Relaxed structures: InGa5Se4S2

Biaxial strain was applied to InGa5Se4S2 in the (100) plane. Positive strain is tensile. Indices refer to the conventional cell of the ordered crystal (Cm). The atoms and the rest of the lattice relaxed, so that the only stress is the imposed one.

InGa5Se4S2 (Cm), +1.2% biaxial strain in the (100) plane, relaxed in PBE+D3(BJ) (GPAW):
{"group": "Cm", "cell": {"a": 16.004, "b": 3.811, "c": 11.959, "beta": 125.82}, "sites": [["Ga", "2a", 0.0681, 0, 0.982], ["Ga", "2a", 0.101, 0.5, 0.3524], ["Ga", "2a", 0.2404, 0.5, 0.321], ["Ga", "2a", 0.2535, 0, 0.6798], ["Ga", "2a", 0.4274, 0.5, 0.0099], ["In", "2a", 0.4061, 0, 0.6587], ["S", "2a", 0.0332, 0, 0.7618], ["S", "2a", 0.0893, 0, 0.4655], ["Se", "2a", 0.1903, 0.5, 0.0821], ["Se", "2a", 0.2429, 0.5, 0.8043], ["Se", "2a", 0.363, 0, 0.4093], ["Se", "2a", 0.4208, 0, 0.1394]]}

InGa5Se4S2 (Cm), +2.4% biaxial strain in the (100) plane, relaxed in PBE+D3(BJ) (GPAW):
{"group": "Cm", "cell": {"a": 15.963, "b": 3.856, "c": 12.101, "beta": 126.83}, "sites": [["Ga", "2a", 0.0744, 0, 0.9927], ["Ga", "2a", 0.248, 0.5, 0.3235], ["Ga", "2a", 0.2573, 0, 0.6752], ["Ga", "2a", 0.4002, 0, 0.6506], ["Ga", "2a", 0.4303, 0.5, 0.0139], ["In", "2a", 0.0917, 0.5, 0.3374], ["S", "2a", 0.4133, 0.5, 0.5416], ["S", "2a", 0.4642, 0.5, 0.2316], ["Se", "2a", 0.0825, 0.5, 0.8673], ["Se", "2a", 0.1339, 0.5, 0.5843], ["Se", "2a", 0.2607, 0, 0.2037], ["Se", "2a", 0.3074, 0, 0.9122]]}

InGa5Se4S2 (Cm), +3.6% biaxial strain in the (100) plane, relaxed in PBE+D3(BJ) (GPAW):
{"group": "Cm", "cell": {"a": 15.889, "b": 3.902, "c": 12.243, "beta": 127.9}, "sites": [["Ga", "2a", 0.0769, 0, 0.9962], ["Ga", "2a", 0.2501, 0.5, 0.3276], ["Ga", "2a", 0.2543, 0, 0.6702], ["Ga", "2a", 0.4019, 0, 0.6542], ["Ga", "2a", 0.4281, 0.5, 0.0091], ["In", "2a", 0.0889, 0.5, 0.3325], ["S", "2a", 0.417, 0.5, 0.5499], ["S", "2a", 0.4606, 0.5, 0.2237], ["Se", "2a", 0.0869, 0.5, 0.8754], ["Se", "2a", 0.1298, 0.5, 0.5767], ["Se", "2a", 0.2654, 0, 0.2131], ["Se", "2a", 0.3042, 0, 0.9053]]}

InGa5Se4S2 (Cm), +3.6% biaxial strain in the (100) plane, other dimensions held, relaxed in PBE+D3(BJ) (GPAW):
{"group": "Cm", "cell": {"a": 16.225, "b": 3.902, "c": 12.242, "beta": 125.85}, "sites": [["Ga", "2a", 0.0678, 0, 0.984], ["Ga", "2a", 0.1007, 0.5, 0.3507], ["Ga", "2a", 0.2395, 0.5, 0.3213], ["Ga", "2a", 0.2543, 0, 0.6777], ["Ga", "2a", 0.4272, 0.5, 0.0093], ["In", "2a", 0.4074, 0, 0.6604], ["S", "2a", 0.0314, 0, 0.7664], ["S", "2a", 0.0926, 0, 0.4633], ["Se", "2a", 0.1875, 0.5, 0.0847], ["Se", "2a", 0.2455, 0.5, 0.8002], ["Se", "2a", 0.3596, 0, 0.4114], ["Se", "2a", 0.4225, 0, 0.1367]]}
